Relaxed structures: Ni3GeSe4

In Ni3GeSe4, a fraction x of the Ge atoms was replaced by Sn. Every composition used one cell of 16 atoms with 2 of these sites, and the atoms and the lattice relaxed.

Ni6SnGeSe8 (Imm2), relaxed in PBEsol:
{"group": "Imm2", "cell": {"a": 7.555, "b": 7.806, "c": 10.791}, "sites": [["Ge", "2b", 0, 0.5, 0.9903], ["Ni", "2a", 0, 0, 0.0074], ["Ni", "2b", 0, 0.5, 0.5108], ["Ni", "8e", 0.2448, 0.2575, 0.7493], ["Se", "4c", 0.2448, 0.5, 0.1447], ["Se", "4c", 0.2484, 0, 0.1303], ["Se", "4d", 0, 0.2286, 0.8723], ["Se", "4d", 0, 0.2885, 0.3609], ["Sn", "2a", 0, 0, 0.4779]]}

Ni3SnSe4 (Amm2), relaxed in r2SCAN:
{"group": "Amm2", "cell": {"a": 3.839, "b": 7.951, "c": 10.943}, "sites": [["Ni", "2b", 0.5, 0, 0.4903], ["Ni", "4d", 0, 0.2414, 0.2507], ["Se", "2a", 0, 0, 0.3692], ["Se", "2a", 0, 0, 0.8523], ["Se", "4e", 0.5, 0.2171, 0.635], ["Sn", "2b", 0.5, 0, 0.017]]}

Ni3SnSe4 (Amm2), relaxed in PBEsol (doubtful: it relaxed to a cell whose proportions differ from the given one's by over 8%):
{"group": "Amm2", "cell": {"a": 3.804, "b": 8.226, "c": 10.316}, "sites": [["Ni", "2b", 0.5, 0, 0.4794], ["Ni", "4d", 0, 0.2473, 0.753], ["Se", "2a", 0, 0, 0.3511], ["Se", "2a", 0, 0, 0.8597], ["Se", "4e", 0.5, 0.2016, 0.6326], ["Sn", "2b", 0.5, 0, 0.0386]]}
